Monoclinic SrLa3Pd4As4 from first principles

This crystal was modelled from LaPdAs (P63/mmc) by replacing 25% of the La by Sr in an ordered pattern.

The geometry is from r2SCAN (500 eV cutoff) under symmetry constraints. Values from the hybrid HSE06, PBEsol and the machine-learned potential SevenNet-0 follow a separate relaxation.

Computing times, on virtual CPUs of a shared AMD EPYC server
Method | k-points | One run
r2SCAN | 7×7×7 | 2 min on 2 CPUs
PBEsol | 7×7×7 | 75 s on 2 CPUs
HSE06 | 7×7×7 | 75 s on 16 CPUs
SevenNet-0 | n/a | under 1 s on 1 CPU
One run is the wall time to compute the 12-atom cell from scratch, at fixed geometry with those k-points, plus any analysis of its bands, orbitals and charges, which differs between methods.

HSE06 tends to make a metal's bands too wide and its moments too large, so a GGA is often nearer to measurement. The density of states is a broadened average over interpolated bands, and can be 20% or more from the value at the Fermi level itself.

The crystal is monoclinic (C2/m). Its primitive cell in POSCAR format:
SrLa3Pd4As4
1.0
-4.3796 0 0
0 7.5796 -0.0007
2.1898 -3.7891 -8.2051
As Pd Sr La
4 4 1 3
Direct
0.6295 0.9626 0.2589
0.1258 0.4601 0.2517
0.3705 0.0374 0.7411
0.8742 0.5399 0.7483
0.8742 0.2087 0.7483
0.3735 0.7043 0.747
0.1258 0.7913 0.2517
0.6265 0.2957 0.253
0 0 0
0.5 0.5 0
0.7507 0.7496 0.5014
0.2493 0.2504 0.4986

Property | r2SCAN | HSE06 | PBEsol | SevenNet-0
Formation energy (eV/atom) | −1.343 | −1.423 | −1.201 | −1.195
Volume per atom (Å³) | 22.70 | 22.57 | 21.93 | 23.00
Bulk modulus (GPa) | 91 | n/a | 94 | 80
Density of states within 0.4 eV of E_F (states/eV per atom) | 0.23 | 0.19 | 0.28 | n/a
Shear modulus (GPa) | 38 | n/a | 39 | 23
Debye temperature from elasticity (K) | 265 | n/a | 268 | 209

It has no band gap in r2SCAN, and the states at the Fermi level are mainly As p, Pd d and La d. It has none in HSE06 either.

At 0 K, PBEsol finds no imaginary vibration at the zone centre. Its r2SCAN energy of mixing from LaPdAs and SrPdAs in the P63/mmc structure is −14 meV/atom.